LiCo6B4 (P-6m2)

LiCo6B4 was derived from MgCo6P4 (P-6m2) by replacing Mg by Li, then replacing P by B.

VASP relaxed the cell in PBE, with PBE PAW potentials (Li_sv, B, Co), a 520 eV cutoff, Gaussian smearing of 0.1 eV. That geometry also served for rSCAN (VASP). A copy was also relaxed with the machine-learned potential MACE-MPA-0.

Computing times, on virtual CPUs of a shared server
Method | k-points | One run
PBE (VASP) | 5×5×9 | 3.5 min on 1 CPU
rSCAN (VASP) | 5×5×9 | 14 min on 1 CPU
MACE-MPA-0 | n/a | under 1 s on 1 CPU
One run is the wall time to compute the 11-atom cell from scratch, at fixed geometry with those k-points, plus any analysis of its bands, orbitals and charges, which differs between methods.

The cell's proportions changed by 29% as it relaxed. The density of states is a broadened average over interpolated bands, and can be 20% or more from the value at the Fermi level itself. The spins were started parallel, and another order may lie lower. A review of the runs doubts the density of states from PBE (VASP), as the average over energy may be far from the value at the Fermi level itself, and can even change the other way.

The crystal is hexagonal (P-6m2). Its primitive cell in extended XYZ format, in Å:
11
Lattice="6.5224 0 0 -3.2612 5.6486 0 0 0 2.5773" pbc="T T T"
Li 0 0 0
B 4.834 0.975 1.289
B 1.689 0.975 1.289
B 0 3.766 0
B 3.261 3.698 1.289
Co -1.388 4.567 1.289
Co 0 2.163 1.289
Co 3.261 0.487 0
Co 4.47 2.581 0
Co 2.052 2.581 0
Co 1.388 4.567 1.289

Formation energy (eV/atom): PBE gives −0.178, MACE-MPA-0 gives −0.189
Spin moment per atom (μB): PBE gives 0.12, rSCAN gives 0.36
Volume per atom (Å³): PBE gives 8.63, MACE-MPA-0 gives 8.83
Bulk modulus (GPa): MACE-MPA-0 gives 216
Density of states within 0.4 eV of E_F (states/eV per atom): PBE gives 0.81, rSCAN gives 0.66

It has no band gap in PBE, and the states at the Fermi level are mainly Co d.

At 0 K, MACE-MPA-0 finds no imaginary vibration in a supercell of 44 atoms.